Relaxed structures: La2Si2O7

In La2Si2O7, one La atom in 8 (site 1 of 4) was replaced by Y, In or Lu. All runs used one cell of 44 atoms, in which the atoms and the lattice relaxed.

La2Si2O7 (P-1), relaxed in HSE06:
{"group": "P-1", "cell": {"a": 6.824, "b": 6.897, "c": 12.528, "alpha": 83.55, "beta": 88.74, "gamma": 88.66}, "sites": [["La", "2i", 0.0776, 0.8332, 0.1548], ["La", "2i", 0.2411, 0.2021, 0.3562], ["La", "2i", 0.3225, 0.7603, 0.863], ["La", "2i", 0.3712, 0.3688, 0.639], ["O", "2i", 0.0031, 0.8276, 0.9491], ["O", "2i", 0.0233, 0.3635, 0.6553], ["O", "2i", 0.0606, 0.4873, 0.1476], ["O", "2i", 0.0742, 0.9111, 0.7085], ["O", "2i", 0.0934, 0.7824, 0.5234], ["O", "2i", 0.2925, 0.1315, 0.8408], ["O", "2i", 0.296, 0.845, 0.3368], ["O", "2i", 0.3, 0.3973, 0.9858], ["O", "2i", 0.304, 0.0926, 0.5461], ["O", "2i", 0.3042, 0.5013, 0.4458], ["O", "2i", 0.3089, 0.1746, 0.1694], ["O", "2i", 0.3784, 0.8131, 0.0469], ["O", "2i", 0.4025, 0.7486, 0.6539], ["O", "2i", 0.4744, 0.4588, 0.8055], ["Si", "2i", 0.1611, 0.6903, 0.4111], ["Si", "2i", 0.1625, 0.3142, 0.0908], ["Si", "2i", 0.2258, 0.8925, 0.6083], ["Si", "2i", 0.4269, 0.2808, 0.8972]]}

Y substituting for La (site 1 of 4) in La2Si2O7 (P-1), 1 in 8, relaxed in HSE06:
44
Lattice="6.7975 0.0488 0.0395 0.226 6.883 -0.0098 0.3226 1.2901 12.432" pbc="T T T"
O 5.009 4.188 0.228
O 0.123 1.313 0.565
O 2.807 5.681 0.552
Si 1.305 2.29 1.127
Si 4.139 5.138 1.269
La 4.69 1.882 1.647
O 0.704 3.609 1.782
La 0.787 5.968 1.925
O 5.075 6.28 1.946
O 2.209 1.394 2.159
O 3.801 4.047 2.416
O 6.4 1.088 3.627
O 2.256 6.255 4.223
O 4.199 2.264 4.313
O 6.851 4.877 4.308
La 1.778 1.854 4.464
La 4.487 4.839 4.527
Si 5.384 1.323 4.874
Si 1.314 5.292 5.13
O 2.261 4.037 5.572
O 5.029 6.9 5.587
O 6.319 2.162 5.981
O 0.887 6.061 6.54
O 2.174 1.341 6.809
O 4.986 4.218 6.938
Si 5.862 2.917 7.405
Si 1.824 6.959 7.598
La 2.726 3.387 7.94
La 5.438 6.44 7.988
O 4.819 1.948 8.177
O 3.007 6.014 8.164
O 0.312 3.24 8.304
O 0.826 7.254 8.837
O 3.557 4.158 9.979
O 5.101 6.534 10.306
O 2.312 1.963 10.526
Y 6.824 2.366 10.673
La 2.607 6.277 10.732
O 7.062 4.656 10.799
Si 3.383 3.034 11.116
Si 6.207 5.917 11.32
O 4.791 2.494 11.676
O 7.261 7.097 11.753
O 2.717 3.923 12.357

Y substituting for La (site 1 of 4) in La2Si2O7 (P-1), 1 in 8, relaxed in PBEsol:
44
Lattice="6.7623 0.0296 0.0843 0.2057 6.8156 0.0458 0.3992 1.3745 12.3204" pbc="T T T"
O 4.968 4.077 0.342
O 0.11 1.285 0.537
O 2.778 5.651 0.581
Si 1.288 2.275 1.109
Si 4.069 5.061 1.347
La 4.682 1.845 1.708
O 0.661 3.55 1.849
La 0.793 5.93 1.97
O 2.223 1.349 2.103
O 5.026 6.165 2.084
O 3.642 3.974 2.48
O 6.384 1.055 3.607
O 2.278 6.297 4.231
O 4.195 2.25 4.307
O 6.861 4.83 4.345
La 1.77 1.967 4.371
La 4.491 4.826 4.53
Si 5.383 1.305 4.881
Si 1.345 5.315 5.135
O 2.313 4.063 5.577
O 5.024 6.817 5.679
O 6.348 2.162 5.957
O 0.887 6.055 6.559
O 2.204 1.422 6.703
O 4.965 4.191 6.912
Si 5.859 2.894 7.39
Si 1.852 6.979 7.582
La 2.749 3.4 7.916
La 5.463 6.333 8.048
O 4.822 1.907 8.16
O 3.039 6.023 8.151
O 7.097 3.315 8.34
O 0.871 7.289 8.85
O 3.742 4.224 9.884
O 5.128 6.623 10.347
O 2.369 2.071 10.395
Y 6.83 2.374 10.599
O 7.082 4.679 10.733
La 2.654 6.307 10.678
Si 3.465 3.112 11.029
Si 6.24 5.929 11.322
O 4.831 2.529 11.662
O 7.308 7.094 11.791
O 2.749 4.063 12.214

Y substituting for La (site 1 of 4) in La2Si2O7 (P-1), 1 in 8, relaxed in r2SCAN:
44
Lattice="6.7958 0.0244 0.0716 0.2012 6.8512 0.0468 0.3762 1.3836 12.3884" pbc="T T T"
O 4.976 4.125 0.323
O 0.11 1.293 0.539
O 2.796 5.672 0.592
Si 1.285 2.278 1.107
Si 4.087 5.085 1.346
La 4.703 1.849 1.71
O 0.655 3.548 1.839
La 0.792 5.947 1.978
O 2.215 1.368 2.105
O 5.04 6.188 2.072
O 3.671 4.002 2.476
O 6.396 1.055 3.646
O 4.216 2.251 4.339
O 2.272 6.313 4.253
La 1.769 1.974 4.397
O 6.902 4.842 4.371
La 4.514 4.849 4.552
Si 5.4 1.311 4.911
Si 1.351 5.337 5.163
O 2.311 4.09 5.604
O 5.042 6.859 5.701
O 6.348 2.162 5.996
O 0.906 6.089 6.574
O 2.208 1.415 6.742
O 4.987 4.194 6.947
Si 5.879 2.905 7.42
Si 1.858 7.003 7.606
La 2.749 3.411 7.96
La 5.489 6.355 8.086
O 4.867 1.926 8.218
O 3.042 6.056 8.171
O 0.321 3.309 8.281
O 0.882 7.314 8.867
O 3.715 4.249 9.955
O 5.138 6.67 10.397
O 2.347 2.103 10.462
Y 6.811 2.392 10.642
La 2.648 6.363 10.729
O 7.032 4.704 10.778
Si 3.435 3.142 11.094
Si 6.228 5.965 11.376
O 4.798 2.556 11.715
O 7.307 7.114 11.831
O 2.711 4.071 12.279

In substituting for La (site 1 of 4) in La2Si2O7 (P-1), 1 in 8, relaxed in HSE06:
44
Lattice="6.767 0.0359 0.0152 0.2117 6.8884 0.0613 0.2745 1.4204 12.4652" pbc="T T T"
O 5.054 4.274 0.287
O 0.167 1.385 0.61
O 2.789 5.713 0.562
Si 1.377 2.343 1.155
Si 4.13 5.214 1.294
La 4.694 1.953 1.696
O 0.788 3.67 1.794
La 0.792 6.006 1.972
O 5.051 6.378 1.955
O 2.248 1.429 2.191
O 3.814 4.12 2.447
O 6.356 1.159 3.673
O 2.202 6.246 4.232
O 6.763 4.87 4.271
O 4.169 2.323 4.356
La 1.758 1.867 4.498
La 4.417 4.861 4.604
Si 5.337 1.366 4.93
Si 1.248 5.288 5.134
O 2.182 4.036 5.607
O 4.942 6.923 5.64
O 6.242 2.154 6.099
O 0.811 6.067 6.522
O 2.085 1.362 6.794
O 4.944 4.226 7.024
Si 5.721 2.881 7.528
Si 1.769 6.928 7.588
La 2.603 3.398 8.002
O 2.973 5.987 8.088
La 5.364 6.441 8.052
O 4.584 1.924 8.152
O 6.914 3.188 8.585
O 0.809 7.137 8.857
O 3.469 4.293 9.978
O 4.956 6.609 10.357
O 2.229 2.142 10.588
La 2.491 6.437 10.731
In 6.834 2.683 10.89
O 7.062 4.896 10.906
Si 3.369 3.19 11.131
Si 6.119 6.142 11.367
O 4.813 2.677 11.641
O 7.136 7.381 11.722
O 2.759 4.052 12.421

In substituting for La (site 1 of 4) in La2Si2O7 (P-1), 1 in 8, relaxed in PBEsol:
44
Lattice="6.7387 0.0113 0.0779 0.1867 6.8153 0.1274 0.3834 1.5217 12.3444" pbc="T T T"
O 5.02 4.157 0.436
O 0.156 1.361 0.596
O 2.759 5.673 0.61
Si 1.367 2.337 1.131
Si 4.057 5.126 1.4
La 4.695 1.908 1.779
O 0.75 3.621 1.856
La 0.799 5.977 2.034
O 2.273 1.392 2.126
O 4.996 6.244 2.144
O 3.646 4.026 2.53
O 6.358 1.116 3.667
O 6.806 4.809 4.339
O 2.235 6.304 4.256
La 1.755 2.003 4.398
O 4.182 2.297 4.359
La 4.448 4.853 4.612
Si 5.355 1.342 4.952
Si 1.299 5.319 5.154
O 2.264 4.075 5.618
O 4.961 6.826 5.763
O 6.296 2.159 6.081
O 0.822 6.055 6.56
O 2.141 1.451 6.672
O 4.926 4.186 6.999
Si 5.736 2.851 7.521
Si 1.798 6.963 7.584
La 2.657 3.41 7.969
O 4.607 1.869 8.134
O 2.997 6.013 8.115
La 5.399 6.308 8.145
O 6.921 3.242 8.582
O 0.843 7.22 8.864
O 3.731 4.345 9.854
O 2.334 2.251 10.447
O 4.993 6.701 10.423
La 2.564 6.466 10.685
In 6.885 2.712 10.822
O 7.111 4.938 10.851
Si 3.498 3.272 11.032
Si 6.177 6.171 11.389
O 4.887 2.71 11.656
O 7.214 7.393 11.782
O 2.812 4.221 12.243

In substituting for La (site 1 of 4) in La2Si2O7 (P-1), 1 in 8, relaxed in r2SCAN:
44
Lattice="6.7681 0.0073 0.0648 0.1831 6.8508 0.1289 0.3594 1.5317 12.4114" pbc="T T T"
O 5.039 4.208 0.422
O 0.165 1.374 0.589
O 2.782 5.695 0.617
Si 1.372 2.34 1.128
Si 4.079 5.154 1.397
La 4.716 1.918 1.777
O 0.756 3.622 1.844
La 0.802 5.995 2.037
O 2.268 1.408 2.13
O 5.011 6.275 2.13
O 3.678 4.059 2.525
O 6.368 1.126 3.705
O 2.225 6.317 4.278
La 1.755 2.009 4.424
O 4.2 2.306 4.393
O 6.837 4.823 4.36
La 4.462 4.879 4.639
Si 5.368 1.355 4.982
Si 1.297 5.339 5.18
O 2.253 4.1 5.645
O 4.975 6.873 5.782
O 6.29 2.162 6.125
O 0.831 6.086 6.575
O 2.135 1.44 6.707
O 4.945 4.194 7.04
Si 5.74 2.86 7.557
Si 1.8 6.984 7.604
La 2.643 3.419 8.012
O 2.995 6.039 8.125
O 4.619 1.885 8.176
La 5.412 6.336 8.18
O 6.917 3.241 8.621
O 0.855 7.243 8.882
O 3.695 4.368 9.922
O 2.31 2.283 10.522
O 4.997 6.734 10.47
La 2.552 6.519 10.733
In 6.877 2.737 10.878
O 7.08 4.969 10.906
Si 3.473 3.3 11.095
Si 6.169 6.21 11.442
O 4.867 2.741 11.694
O 7.203 7.432 11.813
O 2.792 4.225 12.315

Lu substituting for La (site 1 of 4) in La2Si2O7 (P-1), 1 in 8, relaxed in HSE06:
44
Lattice="6.7922 0.0549 0.0427 0.2321 6.8806 -0.0036 0.3296 1.3012 12.427" pbc="T T T"
O 5.037 4.199 0.247
O 0.146 1.333 0.549
O 2.82 5.686 0.549
Si 1.334 2.299 1.125
Si 4.152 5.153 1.272
La 4.69 1.897 1.647
O 0.741 3.622 1.774
La 0.802 5.973 1.93
O 5.084 6.302 1.94
O 2.218 1.392 2.163
O 3.814 4.064 2.421
O 6.397 1.109 3.628
O 2.253 6.255 4.226
O 4.195 2.275 4.314
O 6.847 4.88 4.301
La 1.775 1.859 4.466
La 4.484 4.842 4.542
Si 5.38 1.336 4.879
Si 1.309 5.29 5.128
O 2.255 4.035 5.574
O 5.03 6.904 5.584
O 6.309 2.17 5.995
O 0.88 6.05 6.54
O 2.147 1.343 6.801
O 4.982 4.225 6.951
Si 5.832 2.909 7.426
Si 1.816 6.954 7.596
La 2.698 3.387 7.94
La 5.431 6.442 7.995
O 4.754 1.938 8.141
O 3.006 6.014 8.154
O 7.061 3.258 8.403
O 0.826 7.238 8.84
O 3.553 4.168 9.961
O 5.097 6.51 10.309
O 2.321 1.981 10.538
Lu 6.874 2.424 10.731
La 2.607 6.288 10.722
O 7.11 4.686 10.831
Si 3.416 3.044 11.101
Si 6.225 5.943 11.324
O 4.838 2.517 11.634
O 7.259 7.147 11.739
O 2.777 3.924 12.366

Lu substituting for La (site 1 of 4) in La2Si2O7 (P-1), 1 in 8, relaxed in PBEsol:
44
Lattice="6.7611 0.0489 0.0977 0.2254 6.813 0.0371 0.4279 1.3583 12.3101" pbc="T T T"
O 5.022 4.09 0.357
O 0.145 1.301 0.519
O 2.814 5.659 0.573
Si 1.329 2.278 1.104
Si 4.106 5.077 1.343
La 4.684 1.858 1.695
O 0.718 3.568 1.828
La 0.824 5.935 1.968
O 2.239 1.344 2.114
O 5.056 6.191 2.075
O 3.677 3.991 2.476
O 6.394 1.085 3.608
O 2.29 6.293 4.232
O 4.198 2.261 4.302
O 6.876 4.841 4.347
La 1.775 1.964 4.377
La 4.505 4.826 4.537
Si 5.388 1.322 4.881
Si 1.354 5.309 5.132
O 2.322 4.058 5.574
O 5.046 6.824 5.655
O 6.344 2.176 5.97
O 0.898 6.039 6.562
O 2.179 1.42 6.703
O 4.969 4.203 6.921
Si 5.836 2.893 7.411
Si 1.854 6.978 7.583
La 2.728 3.403 7.908
La 5.467 6.348 8.035
O 4.758 1.9 8.112
O 3.045 6.025 8.148
O 7.055 3.288 8.4
O 0.874 7.288 8.849
O 3.754 4.204 9.853
O 5.159 6.55 10.337
O 2.41 2.051 10.404
Lu 6.931 2.407 10.648
La 2.691 6.278 10.672
O 7.194 4.683 10.772
Si 3.534 3.086 11
Si 6.304 5.929 11.315
O 4.926 2.52 11.595
O 7.343 7.128 11.766
O 2.86 4.022 12.224

Lu substituting for La (site 1 of 4) in La2Si2O7 (P-1), 1 in 8, relaxed in r2SCAN:
44
Lattice="6.7914 0.0402 0.0832 0.2171 6.8481 0.0476 0.4004 1.3843 12.3804" pbc="T T T"
O 5.027 4.142 0.348
O 0.149 1.318 0.522
O 2.825 5.68 0.586
Si 1.33 2.287 1.104
Si 4.117 5.106 1.348
La 4.707 1.869 1.705
O 0.714 3.57 1.822
La 0.82 5.955 1.981
O 2.234 1.366 2.116
O 5.062 6.219 2.07
O 3.699 4.024 2.478
O 6.402 1.089 3.648
O 4.217 2.268 4.34
O 2.278 6.311 4.259
La 1.772 1.976 4.404
O 6.908 4.852 4.372
La 4.52 4.854 4.567
Si 5.401 1.331 4.916
Si 1.354 5.333 5.163
O 2.313 4.087 5.606
O 5.057 6.867 5.687
O 6.341 2.176 6.015
O 0.906 6.074 6.579
O 2.178 1.415 6.738
O 4.988 4.205 6.963
Si 5.846 2.898 7.449
Si 1.855 6.999 7.608
La 2.723 3.411 7.957
La 5.485 6.366 8.085
O 4.783 1.912 8.163
O 3.044 6.056 8.166
O 7.06 3.296 8.432
O 0.886 7.305 8.872
O 3.728 4.243 9.925
O 5.152 6.613 10.396
O 2.381 2.104 10.478
Lu 6.911 2.456 10.712
La 2.67 6.352 10.72
O 7.135 4.732 10.828
Si 3.503 3.135 11.07
Si 6.279 5.988 11.379
O 4.891 2.567 11.654
O 7.326 7.176 11.811
O 2.818 4.053 12.29
